Relaxed structures: Cr2PdTe6

One point defect at a time was put into a sheet of Cr2PdTe6: Cr vacancy; Te vacancy. The perfect cell has 36 atoms. Its lattice was held, and the atoms relaxed.

A sheet of Cr2PdTe6, spin-polarized, relaxed in r2SCAN:
36
Lattice="12.9184 0 0 -6.4592 11.1876 0 0 0 16.0262" pbc="T T F"
Te 2.144 0 6.37
Te 8.603 0 6.37
Te -1.072 1.856 6.37
Te 5.387 1.856 6.37
Te 2.158 3.737 6.37
Te 8.617 3.737 6.37
Te -1.086 5.594 6.37
Te 5.373 5.594 6.37
Te -4.301 7.45 6.37
Te 2.158 7.45 6.37
Te -1.072 9.331 6.37
Te 5.387 9.331 6.37
Pd 0 0 8.013
Pd 6.459 0 8.013
Cr 3.23 1.865 8.013
Cr 9.689 1.865 8.013
Cr 0 3.729 8.013
Cr 6.459 3.729 8.013
Pd -3.23 5.594 8.013
Pd 3.23 5.594 8.013
Cr 0 7.458 8.013
Cr 6.459 7.458 8.013
Cr -3.23 9.323 8.013
Cr 3.23 9.323 8.013
Te 4.316 0 9.656
Te 10.775 0 9.656
Te 1.072 1.856 9.656
Te 7.531 1.856 9.656
Te -2.158 3.737 9.656
Te 4.301 3.737 9.656
Te 1.086 5.594 9.656
Te 7.545 5.594 9.656
Te -2.158 7.45 9.656
Te 4.301 7.45 9.656
Te -5.387 9.331 9.656
Te 1.072 9.331 9.656

A sheet of Cr2PdTe6, spin-polarized, relaxed in PBEsol:
36
Lattice="12.6043 0 0 -6.3022 10.9157 0 0 0 16.0262" pbc="T T F"
Te 2.113 0 6.368
Te 8.415 0 6.368
Te -1.056 1.83 6.368
Te 5.246 1.83 6.368
Te 2.095 3.628 6.368
Te 8.397 3.628 6.368
Te -1.038 5.458 6.368
Te 5.264 5.458 6.368
Te -4.208 7.288 6.368
Te 2.095 7.288 6.368
Te -1.056 9.086 6.368
Te 5.246 9.086 6.368
Pd 0 0 8.013
Pd 6.302 0 8.013
Cr 3.151 1.819 8.013
Cr 9.453 1.819 8.013
Cr 0 3.639 8.013
Cr 6.302 3.639 8.013
Pd -3.151 5.458 8.013
Pd 3.151 5.458 8.013
Cr 0 7.277 8.013
Cr 6.302 7.277 8.013
Cr -3.151 9.096 8.013
Cr 3.151 9.096 8.013
Te 4.189 0 9.658
Te 10.492 0 9.658
Te 1.056 1.83 9.658
Te 7.359 1.83 9.658
Te -2.095 3.628 9.658
Te 4.208 3.628 9.658
Te 1.038 5.458 9.658
Te 7.34 5.458 9.658
Te -2.095 7.288 9.658
Te 4.208 7.288 9.658
Te -5.246 9.086 9.658
Te 1.056 9.086 9.658

A neutral Cr vacancy in a sheet of Cr2PdTe6, 36-atom cell, spin-polarized, relaxed in r2SCAN:
35
Lattice="12.9184 0 0 -6.4592 11.1876 0 0 0 16.0262" pbc="T T F"
Te 5.991 1.875 6.131
Te -1.112 5.616 6.338
Te 2.173 7.446 6.312
Te -1.079 9.401 6.347
Te 2.24 11.177 6.292
Te 2.004 0.051 6.406
Te -1.082 1.887 6.359
Te 8.599 3.738 6.35
Te 5.373 5.624 6.386
Te -4.326 7.589 6.423
Te 5.39 9.328 6.36
Te 2.42 3.231 6.867
Cr 0.019 7.474 7.949
Pd 6.567 0.017 7.97
Pd 12.811 0.017 8.044
Cr 9.689 1.852 8.007
Cr -0.014 3.738 8.004
Cr 6.474 3.738 8.01
Pd 3.23 5.638 8.007
Pd -3.23 5.668 8.007
Cr 3.23 9.271 8.007
Cr -3.23 9.51 8.007
Cr 6.441 7.474 8.065
Te 4.039 3.231 9.147
Te 4.456 0.051 9.608
Te 1.086 5.624 9.628
Te -2.133 7.589 9.591
Te 7.542 1.887 9.655
Te -2.14 3.738 9.664
Te 7.571 5.616 9.676
Te 4.287 7.446 9.702
Te 1.069 9.328 9.654
Te -5.38 9.401 9.667
Te 4.219 11.177 9.722
Te 0.468 1.875 9.883

A neutral Cr vacancy in a sheet of Cr2PdTe6, 36-atom cell, spin-polarized, relaxed in PBEsol:
35
Lattice="12.6043 0 0 -6.3022 10.9157 0 0 0 16.0262" pbc="T T F"
Te 5.665 1.918 6.21
Te 2.148 10.91 6.212
Te -1.134 5.457 6.263
Te 5.201 5.49 6.309
Te 1.973 0.063 6.4
Te -1.032 1.896 6.42
Te 8.402 3.561 6.416
Te -4.216 7.426 6.43
Te 2.132 7.366 6.368
Te 5.302 9.03 6.43
Te -1.037 9.071 6.397
Te 2.333 3.159 6.849
Pd 6.403 0.021 7.936
Cr 9.453 1.644 8.007
Cr -0.002 3.779 7.995
Cr 6.304 3.779 8.019
Pd -3.151 5.5 8.007
Pd 3.151 5.51 8.007
Cr 0.008 7.13 7.95
Cr 3.151 9.231 8.007
Cr -3.151 9.308 8.007
Pd 12.503 0.021 8.078
Cr 6.294 7.13 8.064
Te 3.969 3.159 9.165
Te 4.329 0.063 9.614
Te 7.334 1.896 9.594
Te 10.505 3.561 9.598
Te -2.086 7.426 9.584
Te 4.17 7.366 9.646
Te 1 9.03 9.584
Te 7.34 9.071 9.617
Te 1.101 5.49 9.705
Te 0.637 1.918 9.804
Te 7.436 5.457 9.751
Te 4.154 10.91 9.802

A neutral Te vacancy in a sheet of Cr2PdTe6, 36-atom cell, spin-polarized, relaxed in r2SCAN:
35
Lattice="12.9184 0 0 -6.4592 11.1876 0 0 0 16.0262" pbc="T T F"
Te 11.854 1.807 6.299
Te 5.296 9.173 6.312
Te -4.362 11.17 6.299
Te 8.649 0 6.401
Te 5.482 1.855 6.358
Te 8.639 3.749 6.406
Te 5.376 5.621 6.397
Te -1.135 5.675 6.358
Te -4.324 7.49 6.401
Te 2.18 7.466 6.397
Te -1.073 9.356 6.406
Te 2.124 3.679 6.462
Cr 3.344 1.767 7.902
Cr -0.142 3.779 7.902
Pd 6.403 11.091 7.856
Pd 6.509 0.01 8.036
Cr 9.788 1.864 8.026
Cr 6.487 3.723 8.04
Pd -3.246 5.642 8.036
Pd 3.221 5.579 8.025
Cr -0.019 7.479 8.04
Cr -3.28 9.409 8.026
Cr 6.451 7.483 8.057
Cr 3.255 9.328 8.057
Te 4.258 3.65 9.608
Te 1.032 5.512 9.608
Te 10.89 0 9.666
Te 7.61 1.867 9.657
Te 10.732 3.777 9.684
Te 7.53 5.611 9.686
Te 4.285 7.421 9.688
Te -2.188 7.524 9.657
Te 1.095 9.327 9.686
Te -5.445 9.431 9.666
Te -2.095 11.182 9.684

A neutral Te vacancy in a sheet of Cr2PdTe6, 36-atom cell, spin-polarized, relaxed in PBEsol:
35
Lattice="12.6043 0 0 -6.3022 10.9157 0 0 0 16.0262" pbc="T T F"
Te 5.129 8.884 6.021
Te 5.296 1.845 6.343
Te 11.547 1.753 6.315
Te -1.05 5.509 6.343
Te -4.255 10.876 6.315
Te 8.327 3.681 6.407
Te 5.253 5.505 6.384
Te 2.14 7.302 6.384
Te -0.975 9.052 6.407
Te 8.436 0.107 6.481
Te -4.126 7.359 6.481
Te 1.983 3.435 6.783
Pd 6.13 10.617 7.758
Cr 6.25 7.5 7.933
Cr 3.37 9.163 7.933
Pd 6.274 0.037 8.045
Cr 3.334 1.502 7.976
Cr -0.366 3.639 7.976
Pd -3.105 5.451 8.045
Cr 9.579 1.963 8.057
Cr 6.235 3.669 8.052
Pd 3.15 5.456 8.052
Cr 0.06 7.235 8.052
Cr -3.09 9.277 8.057
Te 10.605 0.051 9.635
Te 7.428 1.869 9.616
Te 4.069 3.471 9.59
Te 0.971 5.26 9.59
Te 7.273 5.608 9.566
Te -2.095 7.367 9.616
Te 1.22 9.103 9.566
Te -5.259 9.21 9.635
Te 4.228 7.323 9.658
Te 10.448 3.683 9.859
Te -2.035 10.89 9.859
